Orthorhombic Pt3FeNi4 from first principles

Pt3FeNi4 was derived from Co3PdNi4 (Pmm2; itself made from Ni by substitution) by replacing Co by Pt, then replacing Pd by Fe.

PBEsol: plane-wave DFT (our DFT code), gave the structure
HSE06: hybrid DFT (our DFT code), relaxed for itself
MACE-MPA-0: machine-learned potential, relaxed for itself

Computing times, on virtual CPUs of a shared AMD EPYC server
Method | k-points | One run
PBEsol (our DFT code) | 14×10×4 | 3.8 min on 2 CPUs
MGGAC (VASP) | 14×10×4 | not given
HSE06 (our DFT code) | 11×8×3 | 2.5 min on 8 CPUs
MACE-MPA-0 | n/a | under 1 s on 1 CPU
PBEsol+DMFT (w2dynamics) | 14×10×4 | not given
One run is the wall time to compute the 8-atom cell from scratch, at fixed geometry with those k-points, plus any analysis of its bands, orbitals and charges, which differs between methods. DMFT's k-points and times are for primitive cells, which can have fewer atoms, and one run covers its bands and all the iterations of its loop.

HSE06 tends to make a metal's bands too wide and its moments too large, so a GGA is often nearer to measurement. The density of states is a broadened average over interpolated bands, and can be 20% or more from the value at the Fermi level itself. Bulk Pt3FeNi4 was computed with parallel spins. At its relaxed geometry under PBEsol, the lower of two antiparallel starts ends within 15 meV per magnetic atom, so the true order is left open.

The crystal is orthorhombic, Pmm2 (No. 25), with a = 2.641 Å, b = 3.584 Å, c = 10.543 Å. Its sites are Pt 1a (0, 0, 0.0116), 1d (1/2, 1/2, 0.3799), 1d (1/2, 1/2, 0.8585); Ni 1a (0, 0, 0.2542), 1a (0, 0, 0.5053), 1d (1/2, 1/2, 0.6202), 1a (0, 0, 0.7338); Fe 1d (1/2, 1/2, 0.1366).

Formation energy (eV/atom): PBEsol gives −0.064, MACE-MPA-0 gives −0.085
Spin moment per atom (μB): PBEsol gives 0.81, HSE06 gives 1.05
Volume per atom (Å³): PBEsol gives 12.47, MACE-MPA-0 gives 13.07
Bulk modulus (GPa): PBEsol gives 239, MACE-MPA-0 gives 215
Density of states at E_F (states/eV per atom): PBEsol gives 1.34, HSE06 gives 0.36
Shear modulus (GPa): PBEsol gives 90, MACE-MPA-0 gives 80

It has no band gap in PBEsol, and the states at the Fermi level are mainly Ni d and Pt d. It has none in HSE06 either. Dynamical mean-field theory (PBEsol+DMFT in w2dynamics; U = 6.6 eV and J = 0.82 eV on Fe d; U = 8.5 eV and J = 0.93 eV on Ni d) describes the paramagnet at 600 K. Such results depend on U and J. The paramagnet is a metal whose carriers scatter off the localised d electrons of Fe, so no mass enhancement is given. It has unscreened d moments of up to 2.6 μB.

At 0 K, PBEsol finds no imaginary vibration at the zone centre.